Relaxed structures: Sn2GeSiO8

In Sn2GeSiO8, every Ge atom was replaced by Hf or Pb. Each began in the structure of Sn2GeSiO8, and the atoms and the lattice relaxed within its symmetry.

Sn2GeSiO8 (C2/m), relaxed in LDA (ABINIT):
{"group": "C2/m", "cell": {"a": 8.973, "b": 5.971, "c": 4.509, "beta": 91.1}, "sites": [["Ge", "2a", 0, 0, 0], ["O", "4i", 0.1397, 0, 0.2994], ["O", "4i", 0.1437, 0.5, 0.2775], ["O", "8j", 0.0905, 0.2631, 0.8217], ["Si", "2b", 0, 0.5, 0], ["Sn", "4f", 0.25, 0.25, 0.5]]}

Sn2HfSiO8 (C2/m), relaxed in LDA (ABINIT):
{"group": "C2/m", "cell": {"a": 9.023, "b": 6.144, "c": 4.638, "beta": 90.55}, "sites": [["Hf", "2a", 0, 0, 0], ["O", "4i", 0.1385, 0, 0.6653], ["O", "4i", 0.1502, 0.5, 0.7316], ["O", "8j", 0.0919, 0.2798, 0.1803], ["Si", "2b", 0, 0.5, 0], ["Sn", "4f", 0.25, 0.25, 0.5]]}

Sn2PbSiO8 (C2/m), relaxed in LDA (ABINIT):
{"group": "C2/m", "cell": {"a": 9.006, "b": 6.253, "c": 4.706, "beta": 90.41}, "sites": [["O", "4i", 0.1347, 0, 0.6437], ["O", "4i", 0.1525, 0.5, 0.7287], ["O", "8j", 0.0948, 0.291, 0.1814], ["Pb", "2a", 0, 0, 0], ["Si", "2b", 0, 0.5, 0], ["Sn", "4f", 0.25, 0.25, 0.5]]}

Sn2PbSiO8 (C2/m), held on the lattice of Sn2GeSiO8, relaxed in LDA (ABINIT):
{"group": "C2/m", "cell": {"a": 8.973, "b": 5.97, "c": 4.51, "beta": 91.1}, "sites": [["O", "4i", 0.125, 0, 0.378], ["O", "4i", 0.1359, 0.5, 0.2939], ["O", "8j", 0.1057, 0.2891, 0.836], ["Pb", "2a", 0, 0, 0], ["Si", "2b", 0, 0.5, 0], ["Sn", "4f", 0.25, 0.25, 0.5]]}
